Computed properties of TiV2CN2 (Cm)

TiV2CN2 was derived from TiMo2CN2 (Cm; itself made from MoN by substitution) by replacing Mo by V.

Method
We optimised the atoms and lattice with plane-wave PBEsol, keeping the symmetry. For comparison we relaxed it with the hybrid HSE06.

Computing times, on virtual CPUs of a shared AMD EPYC server
Method | k-points | One run
PBEsol | 13×13×6 | 57 s on 1 CPU
r2SCAN | 13×13×6 | 54 s on 1 CPU
HSE06 | 11×11×5 | 54 s on 4 CPUs
HSEsol | 11×11×5 | 56 s on 4 CPUs
PBEsol+DMFT (w2dynamics) | 14×14×6 | not given
One run is the wall time to compute the 6-atom cell from scratch, at fixed geometry with those k-points, plus any analysis of its bands, orbitals and charges, which differs between methods. DMFT's k-points and times are for primitive cells, which can have fewer atoms, and one run covers its bands and all the iterations of its loop.

The formation energy's elemental references include diamond-cubic C. The plasma energy is the unscreened one, from the bands' slopes on the Fermi surface, which was sampled on a fine grid of its own, and not on the k-mesh. It is not the plasmon's energy, which is shifted by transitions between bands. Among metals that have been measured, Drude fits to optical data mostly come within 10% of such values for simple and noble metals. They are up to about 40% lower for transition metals and their compounds, and lower still for strongly correlated ones. The mean over directions is a root mean square. The resistivity is only the part that phonons cause in a perfect, ordered crystal, by the Boltzmann equation with harmonic phonons and no thermal expansion. In tests, half of 74 compounds measured 1.1 to 2 times r2SCAN's value, or 1.2 to 2.1 times PBEsol's, in part from their defects. A quarter measured more, carbides often several times as much, and a few about a third less than was computed. With a mean free path under about 3 nm a real metal's resistivity begins to saturate. That is left out, and may be why PBEsol puts titanium's and vanadium's about 25% high. The mean over directions is the inverse of the mean conductivity, and is near a polycrystal's value. HSE06 tends to make a metal's bands too wide and its moments too large, so a GGA is often nearer to measurement.

Properties
Formation energy (eV/atom): PBEsol gives −1.020, HSE06 gives −0.972
Volume per atom (Å³): PBEsol gives 8.96, HSE06 gives 8.98
Resistivity from phonons at 300 K (mean over directions), in μΩ cm: PBEsol gives 66.5
Drude plasma energy (mean over directions), in eV: PBEsol gives 2.75

It has no band gap in PBEsol, and the states at the Fermi level are mainly V d and Ti d. It has none in HSE06 or HSEsol either. Dynamical mean-field theory (PBEsol+DMFT in w2dynamics; U = 4.6 eV and J = 0.57 eV on Ti d; U = 5.8 eV and J = 0.64 eV on V d; a static U of 6 eV on N p) describes the paramagnet at 600 K. Such results depend on U and J, and some true Mott insulators stay metals. The paramagnet is a Fermi liquid. It has a mass enhancement of 1.3 and no large unscreened d moment.

Stability
At 0 K, PBEsol finds no imaginary vibration in a supercell of 300 atoms.

Structure
The crystal is monoclinic, Cm (No. 8), with a = 7.164 Å, b = 2.798 Å, c = 5.525 Å, β = 103.8°. Its sites are C 2a (0.053, 0, 0.396); N 2a (0.726, 0, 0.058), 2a (0.387, 0, 0.715); Ti 2a (0.002, 0, 0.997); V 2a (0.668, 0, 0.660), 2a (0.331, 0, 0.342).